Relaxed structures: C18H4Cl4As4S4

Hydrostatic pressure was applied to C18H4Cl4As4S4. The atoms and the lattice relaxed at each pressure.

C18H4Cl4As4S4 (P-1), relaxed in r2SCAN+D3(BJ)-ATM (our DFT code):
{"group": "P-1", "cell": {"a": 7.198, "b": 8.629, "c": 9.905, "alpha": 75.21, "beta": 81.22, "gamma": 67.58}, "sites": [["As", "2i", 0.268, 0.084, 0.4066], ["As", "2i", 0.2987, 0.787, 0.5577], ["C", "2i", 0.0033, 0.9693, 0.943], ["C", "2i", 0.0595, 0.3669, 0.7162], ["C", "2i", 0.0785, 0.2237, 0.5302], ["C", "2i", 0.0875, 0.0935, 0.2759], ["C", "2i", 0.1135, 0.8637, 0.7107], ["C", "2i", 0.1304, 0.7318, 0.4556], ["C", "2i", 0.1486, 0.5904, 0.2688], ["C", "2i", 0.1705, 0.2757, 0.6154], ["C", "2i", 0.2418, 0.6381, 0.3559], ["Cl", "2i", 0.1825, 0.4233, 0.8208], ["Cl", "2i", 0.2938, 0.4791, 0.1452], ["H", "2i", 0.3318, 0.2445, 0.6053], ["H", "2i", 0.4041, 0.6016, 0.3432], ["S", "2i", 0.2112, 0.0278, 0.1231], ["S", "2i", 0.2283, 0.8781, 0.8476]]}

C18H4Cl4As4S4 (P-1), relaxed in SCAN+rVV10 (VASP):
{"group": "P-1", "cell": {"a": 7.116, "b": 8.533, "c": 9.874, "alpha": 74.81, "beta": 81.3, "gamma": 67.78}, "sites": [["As", "2i", 0.274, 0.0845, 0.406], ["As", "2i", 0.2994, 0.7846, 0.5586], ["C", "2i", 0.0031, 0.9691, 0.9429], ["C", "2i", 0.0631, 0.3673, 0.7177], ["C", "2i", 0.084, 0.2247, 0.5302], ["C", "2i", 0.0897, 0.095, 0.275], ["C", "2i", 0.113, 0.8636, 0.7112], ["C", "2i", 0.1266, 0.7321, 0.4556], ["C", "2i", 0.1466, 0.5915, 0.2672], ["C", "2i", 0.176, 0.2769, 0.6164], ["C", "2i", 0.2395, 0.6397, 0.3552], ["Cl", "2i", 0.1862, 0.4244, 0.8225], ["Cl", "2i", 0.2943, 0.4818, 0.1437], ["H", "2i", 0.3389, 0.2466, 0.6069], ["H", "2i", 0.4035, 0.604, 0.3429], ["S", "2i", 0.2132, 0.0286, 0.1227], ["S", "2i", 0.2292, 0.8793, 0.8473]]}

C18H4Cl4As4S4 (P-1), relaxed in HSE06+D3(BJ) (our DFT code):
{"group": "P-1", "cell": {"a": 7.059, "b": 8.599, "c": 9.833, "alpha": 74.7, "beta": 81.25, "gamma": 67.63}, "sites": [["As", "2i", 0.2733, 0.0819, 0.4077], ["As", "2i", 0.3019, 0.786, 0.5582], ["C", "2i", 0.0032, 0.9685, 0.9435], ["C", "2i", 0.0647, 0.3648, 0.7172], ["C", "2i", 0.0825, 0.2215, 0.5314], ["C", "2i", 0.0895, 0.0943, 0.2752], ["C", "2i", 0.1145, 0.862, 0.7118], ["C", "2i", 0.1302, 0.7324, 0.455], ["C", "2i", 0.1472, 0.5907, 0.2686], ["C", "2i", 0.1766, 0.2727, 0.6169], ["C", "2i", 0.2425, 0.638, 0.3558], ["Cl", "2i", 0.1907, 0.4205, 0.8214], ["Cl", "2i", 0.2934, 0.4775, 0.1464], ["H", "2i", 0.341, 0.2402, 0.6072], ["H", "2i", 0.408, 0.6, 0.3438], ["S", "2i", 0.2151, 0.0292, 0.1221], ["S", "2i", 0.2318, 0.8753, 0.8495]]}

C18H4Cl4As4S4 (P-1), relaxed in LDA (CP2K):
{"group": "P-1", "cell": {"a": 6.844, "b": 8.436, "c": 9.736, "alpha": 72.86, "beta": 81.0, "gamma": 67.49}, "sites": [["As", "2i", 0.2832, 0.0873, 0.4047], ["As", "2i", 0.314, 0.778, 0.5617], ["C", "2i", 0.0036, 0.9678, 0.9434], ["C", "2i", 0.0649, 0.3618, 0.7208], ["C", "2i", 0.0852, 0.2229, 0.531], ["C", "2i", 0.091, 0.0993, 0.2735], ["C", "2i", 0.12, 0.8573, 0.7137], ["C", "2i", 0.1333, 0.7315, 0.4562], ["C", "2i", 0.1533, 0.5946, 0.2657], ["C", "2i", 0.1815, 0.271, 0.6197], ["C", "2i", 0.2505, 0.6406, 0.3548], ["Cl", "2i", 0.1919, 0.4178, 0.8269], ["Cl", "2i", 0.3056, 0.4821, 0.143], ["H", "2i", 0.3525, 0.2386, 0.6107], ["H", "2i", 0.4228, 0.6023, 0.3432], ["S", "2i", 0.2212, 0.0292, 0.1225], ["S", "2i", 0.2399, 0.8749, 0.8501]]}

C18H4Cl4As4S4 (P-1), at 0.5 GPa, relaxed in r2SCAN+D3(BJ) (our DFT code):
{"group": "P-1", "cell": {"a": 7.017, "b": 8.421, "c": 9.871, "alpha": 74.68, "beta": 81.36, "gamma": 67.99}, "sites": [["As", "2i", 0.2754, 0.0859, 0.4069], ["As", "2i", 0.3037, 0.7816, 0.5594], ["C", "2i", 0.003, 0.9685, 0.9431], ["C", "2i", 0.0647, 0.3655, 0.7217], ["C", "2i", 0.0837, 0.2261, 0.5314], ["C", "2i", 0.0903, 0.0968, 0.2753], ["C", "2i", 0.1153, 0.8601, 0.7118], ["C", "2i", 0.1301, 0.7285, 0.4555], ["C", "2i", 0.1483, 0.5907, 0.2647], ["C", "2i", 0.178, 0.2754, 0.6197], ["C", "2i", 0.2437, 0.6366, 0.3542], ["Cl", "2i", 0.1909, 0.4188, 0.8296], ["Cl", "2i", 0.297, 0.4805, 0.1402], ["H", "2i", 0.3431, 0.2429, 0.6115], ["H", "2i", 0.4096, 0.5998, 0.3423], ["S", "2i", 0.217, 0.0287, 0.1232], ["S", "2i", 0.2329, 0.8761, 0.8486]]}

C18H4Cl4As4S4 (P-1), at 0.5 GPa, relaxed in rVV10 (our DFT code):
{"group": "P-1", "cell": {"a": 7.012, "b": 8.403, "c": 9.937, "alpha": 74.39, "beta": 80.68, "gamma": 68.18}, "sites": [["As", "2i", 0.2786, 0.0919, 0.4038], ["As", "2i", 0.3087, 0.7767, 0.558], ["C", "2i", 0.0029, 0.9677, 0.9437], ["C", "2i", 0.063, 0.3656, 0.7258], ["C", "2i", 0.0828, 0.2298, 0.5329], ["C", "2i", 0.0904, 0.1014, 0.273], ["C", "2i", 0.1162, 0.8559, 0.7126], ["C", "2i", 0.132, 0.7253, 0.4529], ["C", "2i", 0.1512, 0.5908, 0.2599], ["C", "2i", 0.1775, 0.2771, 0.6223], ["C", "2i", 0.2468, 0.6357, 0.3496], ["Cl", "2i", 0.1905, 0.4171, 0.8349], ["Cl", "2i", 0.3029, 0.4809, 0.1337], ["H", "2i", 0.3437, 0.2447, 0.6136], ["H", "2i", 0.414, 0.5996, 0.3366], ["S", "2i", 0.2195, 0.0306, 0.1207], ["S", "2i", 0.2352, 0.8745, 0.8478]]}

C18H4Cl4As4S4 (P-1), at 0.5 GPa, relaxed in r2SCAN+D3(BJ)-ATM (our DFT code):
{"group": "P-1", "cell": {"a": 7.053, "b": 8.474, "c": 9.872, "alpha": 74.69, "beta": 81.33, "gamma": 67.89}, "sites": [["As", "2i", 0.2739, 0.0856, 0.4068], ["As", "2i", 0.3027, 0.7828, 0.5593], ["C", "2i", 0.0031, 0.9686, 0.9432], ["C", "2i", 0.0637, 0.3656, 0.7201], ["C", "2i", 0.0825, 0.2255, 0.531], ["C", "2i", 0.0897, 0.0962, 0.2753], ["C", "2i", 0.1149, 0.8607, 0.7118], ["C", "2i", 0.1302, 0.7294, 0.4557], ["C", "2i", 0.1482, 0.5909, 0.2659], ["C", "2i", 0.1764, 0.2754, 0.6185], ["C", "2i", 0.2432, 0.6371, 0.3548], ["Cl", "2i", 0.1893, 0.4196, 0.8272], ["Cl", "2i", 0.2959, 0.4805, 0.1416], ["H", "2i", 0.3407, 0.2432, 0.6098], ["H", "2i", 0.4085, 0.6004, 0.3427], ["S", "2i", 0.2157, 0.0286, 0.1232], ["S", "2i", 0.232, 0.8764, 0.8486]]}

C18H4Cl4As4S4 (P-1), at 0.5 GPa, relaxed in SCAN+rVV10 (VASP):
{"group": "P-1", "cell": {"a": 6.998, "b": 8.363, "c": 9.862, "alpha": 74.72, "beta": 81.4, "gamma": 67.77}, "sites": [["As", "2i", 0.2743, 0.0894, 0.4061], ["As", "2i", 0.3072, 0.7819, 0.5588], ["C", "2i", 0.0032, 0.9691, 0.9426], ["C", "2i", 0.0606, 0.3685, 0.7221], ["C", "2i", 0.0794, 0.23, 0.5309], ["C", "2i", 0.0892, 0.097, 0.2752], ["C", "2i", 0.1166, 0.8619, 0.7111], ["C", "2i", 0.1346, 0.7266, 0.4548], ["C", "2i", 0.1524, 0.5899, 0.263], ["C", "2i", 0.1743, 0.2797, 0.6189], ["C", "2i", 0.2486, 0.6361, 0.3523], ["Cl", "2i", 0.1862, 0.4221, 0.8298], ["Cl", "2i", 0.3005, 0.4823, 0.1368], ["H", "2i", 0.3399, 0.2482, 0.6095], ["H", "2i", 0.4151, 0.6012, 0.3387], ["S", "2i", 0.2162, 0.029, 0.1235], ["S", "2i", 0.2332, 0.8797, 0.8472]]}

C18H4Cl4As4S4 (P-1), at 0.5 GPa, relaxed in HSE06+D3(BJ) (our DFT code):
{"group": "P-1", "cell": {"a": 6.928, "b": 8.469, "c": 9.797, "alpha": 74.14, "beta": 81.44, "gamma": 67.97}, "sites": [["As", "2i", 0.2793, 0.0821, 0.4085], ["As", "2i", 0.3049, 0.7815, 0.5604], ["C", "2i", 0.0029, 0.9678, 0.9438], ["C", "2i", 0.0704, 0.3629, 0.7208], ["C", "2i", 0.0875, 0.222, 0.5325], ["C", "2i", 0.0919, 0.0966, 0.2747], ["C", "2i", 0.1156, 0.8587, 0.7134], ["C", "2i", 0.1287, 0.7303, 0.4555], ["C", "2i", 0.145, 0.591, 0.2667], ["C", "2i", 0.1837, 0.2708, 0.6204], ["C", "2i", 0.2424, 0.6367, 0.3557], ["Cl", "2i", 0.1993, 0.4164, 0.8271], ["Cl", "2i", 0.2932, 0.4777, 0.1447], ["H", "2i", 0.3509, 0.2366, 0.6128], ["H", "2i", 0.4106, 0.5977, 0.3448], ["S", "2i", 0.2197, 0.0289, 0.1227], ["S", "2i", 0.235, 0.8728, 0.8513]]}

C18H4Cl4As4S4 (P-1), at 0.5 GPa, relaxed in LDA (CP2K):
{"group": "P-1", "cell": {"a": 6.749, "b": 8.32, "c": 9.71, "alpha": 72.55, "beta": 81.07, "gamma": 67.88}, "sites": [["As", "2i", 0.2875, 0.0884, 0.4048], ["As", "2i", 0.316, 0.775, 0.5626], ["C", "2i", 0.0034, 0.9673, 0.9434], ["C", "2i", 0.0686, 0.3608, 0.7241], ["C", "2i", 0.0889, 0.224, 0.5319], ["C", "2i", 0.0926, 0.1013, 0.2731], ["C", "2i", 0.1207, 0.8553, 0.7144], ["C", "2i", 0.1322, 0.7297, 0.4562], ["C", "2i", 0.1521, 0.5947, 0.2634], ["C", "2i", 0.1865, 0.2703, 0.6226], ["C", "2i", 0.2505, 0.6398, 0.3539], ["Cl", "2i", 0.1973, 0.4156, 0.832], ["Cl", "2i", 0.3063, 0.4824, 0.1405], ["H", "2i", 0.3596, 0.2368, 0.6152], ["H", "2i", 0.4248, 0.6013, 0.3429], ["S", "2i", 0.2245, 0.0296, 0.1226], ["S", "2i", 0.2421, 0.8741, 0.8507]]}

C18H4Cl4As4S4 (P-1), at 1 GPa, relaxed in r2SCAN+D3(BJ) (our DFT code):
{"group": "P-1", "cell": {"a": 6.92, "b": 8.281, "c": 9.863, "alpha": 74.51, "beta": 81.29, "gamma": 68.38}, "sites": [["As", "2i", 0.2795, 0.0874, 0.4065], ["As", "2i", 0.3057, 0.7787, 0.56], ["C", "2i", 0.0026, 0.9683, 0.943], ["C", "2i", 0.0673, 0.3653, 0.7249], ["C", "2i", 0.0867, 0.2281, 0.532], ["C", "2i", 0.0922, 0.0984, 0.2749], ["C", "2i", 0.1157, 0.8586, 0.7121], ["C", "2i", 0.1295, 0.7261, 0.4555], ["C", "2i", 0.1482, 0.5904, 0.2623], ["C", "2i", 0.1821, 0.276, 0.622], ["C", "2i", 0.2445, 0.6353, 0.3532], ["Cl", "2i", 0.1948, 0.4167, 0.8348], ["Cl", "2i", 0.2991, 0.4811, 0.137], ["H", "2i", 0.3492, 0.2427, 0.6149], ["H", "2i", 0.4124, 0.5985, 0.3415], ["S", "2i", 0.2205, 0.0285, 0.1233], ["S", "2i", 0.2348, 0.8761, 0.8482]]}

C18H4Cl4As4S4 (P-1), at 1 GPa, relaxed in rVV10 (our DFT code):
{"group": "P-1", "cell": {"a": 6.93, "b": 8.278, "c": 9.933, "alpha": 74.25, "beta": 80.65, "gamma": 68.48}, "sites": [["As", "2i", 0.2823, 0.093, 0.4033], ["As", "2i", 0.3103, 0.7741, 0.5587], ["C", "2i", 0.0026, 0.9676, 0.9435], ["C", "2i", 0.0656, 0.3653, 0.7281], ["C", "2i", 0.0857, 0.2314, 0.5331], ["C", "2i", 0.0922, 0.1024, 0.2727], ["C", "2i", 0.1164, 0.8548, 0.7128], ["C", "2i", 0.1311, 0.7234, 0.4531], ["C", "2i", 0.1507, 0.5908, 0.258], ["C", "2i", 0.1813, 0.2775, 0.6239], ["C", "2i", 0.2471, 0.635, 0.3488], ["Cl", "2i", 0.1941, 0.4152, 0.8388], ["Cl", "2i", 0.3042, 0.482, 0.131], ["H", "2i", 0.3491, 0.2445, 0.6161], ["H", "2i", 0.4159, 0.5991, 0.3359], ["S", "2i", 0.2226, 0.0301, 0.1208], ["S", "2i", 0.2368, 0.8745, 0.8474]]}

C18H4Cl4As4S4 (P-1), at 1 GPa, relaxed in r2SCAN+D3(BJ)-ATM (our DFT code):
{"group": "P-1", "cell": {"a": 6.952, "b": 8.337, "c": 9.861, "alpha": 74.48, "beta": 81.36, "gamma": 68.17}, "sites": [["As", "2i", 0.278, 0.0871, 0.4065], ["As", "2i", 0.3053, 0.7799, 0.56], ["C", "2i", 0.0028, 0.9684, 0.9431], ["C", "2i", 0.0662, 0.3653, 0.7234], ["C", "2i", 0.0853, 0.2275, 0.5315], ["C", "2i", 0.0913, 0.098, 0.2749], ["C", "2i", 0.1158, 0.8592, 0.7122], ["C", "2i", 0.1299, 0.7272, 0.4556], ["C", "2i", 0.1483, 0.591, 0.2633], ["C", "2i", 0.1804, 0.276, 0.6208], ["C", "2i", 0.2444, 0.6362, 0.3536], ["Cl", "2i", 0.1934, 0.4174, 0.8325], ["Cl", "2i", 0.2984, 0.4817, 0.1381], ["H", "2i", 0.3468, 0.2433, 0.613], ["H", "2i", 0.4117, 0.5998, 0.3417], ["S", "2i", 0.2191, 0.0287, 0.1233], ["S", "2i", 0.2344, 0.8763, 0.8485]]}

C18H4Cl4As4S4 (P-1), at 1 GPa, relaxed in SCAN+rVV10 (VASP):
{"group": "P-1", "cell": {"a": 6.885, "b": 8.255, "c": 9.836, "alpha": 74.23, "beta": 81.37, "gamma": 68.36}, "sites": [["As", "2i", 0.2827, 0.087, 0.4065], ["As", "2i", 0.3064, 0.7767, 0.5609], ["C", "2i", 0.0026, 0.9678, 0.9432], ["C", "2i", 0.069, 0.3641, 0.7259], ["C", "2i", 0.0895, 0.2278, 0.5323], ["C", "2i", 0.0933, 0.0991, 0.2741], ["C", "2i", 0.1155, 0.8574, 0.7132], ["C", "2i", 0.1274, 0.7265, 0.4556], ["C", "2i", 0.1472, 0.5918, 0.2617], ["C", "2i", 0.1852, 0.275, 0.6231], ["C", "2i", 0.2435, 0.6365, 0.353], ["Cl", "2i", 0.1962, 0.4151, 0.8362], ["Cl", "2i", 0.2991, 0.483, 0.1369], ["H", "2i", 0.3532, 0.2416, 0.6166], ["H", "2i", 0.4124, 0.6002, 0.3416], ["S", "2i", 0.2212, 0.0282, 0.1233], ["S", "2i", 0.235, 0.8743, 0.8494]]}

C18H4Cl4As4S4 (P-1), at 1 GPa, relaxed in HSE06+D3(BJ) (our DFT code):
{"group": "P-1", "cell": {"a": 6.835, "b": 8.347, "c": 9.783, "alpha": 73.87, "beta": 81.52, "gamma": 68.26}, "sites": [["As", "2i", 0.2832, 0.0832, 0.4084], ["As", "2i", 0.3072, 0.7785, 0.5615], ["C", "2i", 0.0027, 0.9676, 0.9438], ["C", "2i", 0.0735, 0.3623, 0.7236], ["C", "2i", 0.0906, 0.2235, 0.533], ["C", "2i", 0.0934, 0.0982, 0.2744], ["C", "2i", 0.1164, 0.8571, 0.714], ["C", "2i", 0.128, 0.7283, 0.4557], ["C", "2i", 0.1443, 0.5911, 0.2647], ["C", "2i", 0.1881, 0.2708, 0.6226], ["C", "2i", 0.2429, 0.6358, 0.355], ["Cl", "2i", 0.204, 0.4143, 0.8317], ["Cl", "2i", 0.2944, 0.4784, 0.1422], ["H", "2i", 0.3573, 0.2358, 0.6162], ["H", "2i", 0.413, 0.5968, 0.3445], ["S", "2i", 0.2229, 0.0288, 0.1231], ["S", "2i", 0.2373, 0.8724, 0.8517]]}

C18H4Cl4As4S4 (P-1), at 1 GPa, relaxed in LDA (CP2K):
{"group": "P-1", "cell": {"a": 6.674, "b": 8.223, "c": 9.693, "alpha": 72.33, "beta": 81.1, "gamma": 68.19}, "sites": [["As", "2i", 0.2908, 0.0894, 0.4046], ["As", "2i", 0.3176, 0.7725, 0.5633], ["C", "2i", 0.0032, 0.9672, 0.9434], ["C", "2i", 0.0713, 0.3603, 0.7268], ["C", "2i", 0.0919, 0.2251, 0.5325], ["C", "2i", 0.0939, 0.1027, 0.2728], ["C", "2i", 0.1214, 0.8539, 0.7149], ["C", "2i", 0.1311, 0.7281, 0.4563], ["C", "2i", 0.1514, 0.5949, 0.2616], ["C", "2i", 0.1904, 0.27, 0.6249], ["C", "2i", 0.2506, 0.6393, 0.3531], ["Cl", "2i", 0.2012, 0.414, 0.8361], ["Cl", "2i", 0.3073, 0.4827, 0.1384], ["H", "2i", 0.3652, 0.2355, 0.6188], ["H", "2i", 0.4264, 0.6007, 0.3425], ["S", "2i", 0.2272, 0.0294, 0.123], ["S", "2i", 0.2439, 0.8741, 0.8508]]}

C18H4Cl4As4S4 (P-1), at 2 GPa, relaxed in r2SCAN+D3(BJ) (our DFT code) (doubtful: two programs disagree under rVV10):
{"group": "P-1", "cell": {"a": 6.774, "b": 8.059, "c": 9.864, "alpha": 74.31, "beta": 81.2, "gamma": 68.99}, "sites": [["As", "2i", 0.2863, 0.0891, 0.4056], ["As", "2i", 0.3081, 0.7741, 0.561], ["C", "2i", 0.002, 0.9683, 0.9428], ["C", "2i", 0.072, 0.3649, 0.729], ["C", "2i", 0.0925, 0.231, 0.5322], ["C", "2i", 0.0955, 0.1001, 0.2744], ["C", "2i", 0.1161, 0.8567, 0.7124], ["C", "2i", 0.1274, 0.7225, 0.4559], ["C", "2i", 0.1471, 0.5903, 0.2591], ["C", "2i", 0.1893, 0.2767, 0.6249], ["C", "2i", 0.2447, 0.6336, 0.352], ["Cl", "2i", 0.2012, 0.4132, 0.842], ["Cl", "2i", 0.3018, 0.4828, 0.1326], ["H", "2i", 0.3592, 0.2422, 0.6194], ["H", "2i", 0.4154, 0.5971, 0.3406], ["S", "2i", 0.2261, 0.0274, 0.1235], ["S", "2i", 0.2376, 0.8761, 0.8476]]}

C18H4Cl4As4S4 (P-1), at 2 GPa, relaxed in rVV10 (our DFT code) (doubtful: two programs disagree under rVV10):
{"group": "P-1", "cell": {"a": 6.803, "b": 8.055, "c": 9.944, "alpha": 74.2, "beta": 80.54, "gamma": 69.09}, "sites": [["As", "2i", 0.2882, 0.0948, 0.4024], ["As", "2i", 0.3119, 0.7697, 0.5594], ["C", "2i", 0.0018, 0.9679, 0.9431], ["C", "2i", 0.0697, 0.3654, 0.7318], ["C", "2i", 0.0908, 0.2345, 0.5332], ["C", "2i", 0.0954, 0.1036, 0.2724], ["C", "2i", 0.1163, 0.8537, 0.7128], ["C", "2i", 0.1291, 0.7198, 0.4533], ["C", "2i", 0.1496, 0.5904, 0.255], ["C", "2i", 0.1875, 0.2786, 0.6264], ["C", "2i", 0.2471, 0.6333, 0.3475], ["Cl", "2i", 0.1998, 0.4123, 0.8452], ["Cl", "2i", 0.3064, 0.4837, 0.1266], ["H", "2i", 0.3579, 0.2445, 0.6201], ["H", "2i", 0.4183, 0.598, 0.3346], ["S", "2i", 0.2277, 0.0286, 0.1212], ["S", "2i", 0.2389, 0.8753, 0.8463]]}

C18H4Cl4As4S4 (P-1), at 2 GPa, relaxed in r2SCAN+D3(BJ)-ATM (our DFT code):
{"group": "P-1", "cell": {"a": 6.803, "b": 8.111, "c": 9.856, "alpha": 74.27, "beta": 81.28, "gamma": 68.74}, "sites": [["As", "2i", 0.2847, 0.0891, 0.4057], ["As", "2i", 0.308, 0.7751, 0.5609], ["C", "2i", 0.0022, 0.9683, 0.9429], ["C", "2i", 0.0708, 0.365, 0.7279], ["C", "2i", 0.0908, 0.2307, 0.5319], ["C", "2i", 0.0945, 0.1, 0.2744], ["C", "2i", 0.1163, 0.8571, 0.7125], ["C", "2i", 0.1283, 0.7235, 0.4558], ["C", "2i", 0.1475, 0.5909, 0.2597], ["C", "2i", 0.1874, 0.2769, 0.6239], ["C", "2i", 0.245, 0.6346, 0.3521], ["Cl", "2i", 0.2, 0.414, 0.84], ["Cl", "2i", 0.3012, 0.4833, 0.1333], ["H", "2i", 0.3568, 0.2431, 0.6178], ["H", "2i", 0.4152, 0.5984, 0.3404], ["S", "2i", 0.2247, 0.028, 0.1235], ["S", "2i", 0.2374, 0.8763, 0.8479]]}

C18H4Cl4As4S4 (P-1), at 2 GPa, relaxed in SCAN+rVV10 (VASP):
{"group": "P-1", "cell": {"a": 6.769, "b": 8.053, "c": 9.837, "alpha": 74.02, "beta": 81.07, "gamma": 68.68}, "sites": [["As", "2i", 0.2868, 0.0913, 0.4045], ["As", "2i", 0.31, 0.7746, 0.5608], ["C", "2i", 0.0018, 0.9681, 0.9429], ["C", "2i", 0.067, 0.3669, 0.7286], ["C", "2i", 0.0903, 0.2331, 0.5314], ["C", "2i", 0.0958, 0.1011, 0.2732], ["C", "2i", 0.1159, 0.8579, 0.7125], ["C", "2i", 0.1295, 0.7231, 0.4556], ["C", "2i", 0.1519, 0.5909, 0.2584], ["C", "2i", 0.1857, 0.2799, 0.6239], ["C", "2i", 0.2483, 0.6356, 0.351], ["Cl", "2i", 0.1954, 0.4157, 0.841], ["Cl", "2i", 0.3071, 0.4855, 0.1312], ["H", "2i", 0.356, 0.2469, 0.6179], ["H", "2i", 0.4194, 0.6013, 0.3387], ["S", "2i", 0.2257, 0.0294, 0.122], ["S", "2i", 0.2371, 0.8782, 0.8468]]}

C18H4Cl4As4S4 (P-1), at 2 GPa, relaxed in HSE06+D3(BJ) (our DFT code):
{"group": "P-1", "cell": {"a": 6.693, "b": 8.164, "c": 9.758, "alpha": 73.38, "beta": 81.51, "gamma": 68.81}, "sites": [["As", "2i", 0.2893, 0.0848, 0.408], ["As", "2i", 0.3102, 0.7741, 0.563], ["C", "2i", 0.0023, 0.9672, 0.9437], ["C", "2i", 0.0781, 0.3613, 0.7276], ["C", "2i", 0.0958, 0.1006, 0.2737], ["C", "2i", 0.096, 0.2256, 0.5336], ["C", "2i", 0.1176, 0.8543, 0.7151], ["C", "2i", 0.1264, 0.7254, 0.4563], ["C", "2i", 0.1435, 0.5913, 0.262], ["C", "2i", 0.195, 0.2705, 0.626], ["C", "2i", 0.2434, 0.6346, 0.3542], ["Cl", "2i", 0.2105, 0.4112, 0.8383], ["Cl", "2i", 0.2967, 0.4793, 0.1391], ["H", "2i", 0.3671, 0.234, 0.6218], ["H", "2i", 0.4163, 0.5957, 0.3444], ["S", "2i", 0.2279, 0.0282, 0.1235], ["S", "2i", 0.2407, 0.8716, 0.8521]]}

C18H4Cl4As4S4 (P-1), at 2 GPa, relaxed in LDA (CP2K):
{"group": "P-1", "cell": {"a": 6.563, "b": 8.075, "c": 9.663, "alpha": 71.91, "beta": 81.03, "gamma": 68.63}, "sites": [["As", "2i", 0.2958, 0.0911, 0.404], ["As", "2i", 0.3198, 0.7688, 0.5642], ["C", "2i", 0.0028, 0.9668, 0.9433], ["C", "2i", 0.0749, 0.3598, 0.7302], ["C", "2i", 0.0959, 0.105, 0.272], ["C", "2i", 0.0965, 0.2269, 0.5332], ["C", "2i", 0.1223, 0.8518, 0.7156], ["C", "2i", 0.1295, 0.7257, 0.4564], ["C", "2i", 0.1508, 0.5949, 0.2591], ["C", "2i", 0.1962, 0.2697, 0.6279], ["C", "2i", 0.2509, 0.6385, 0.352], ["Cl", "2i", 0.2062, 0.4121, 0.8416], ["Cl", "2i", 0.3095, 0.4829, 0.1356], ["H", "2i", 0.3734, 0.2338, 0.6238], ["H", "2i", 0.4291, 0.6001, 0.3417], ["S", "2i", 0.2315, 0.0289, 0.1231], ["S", "2i", 0.2466, 0.8741, 0.8508]]}
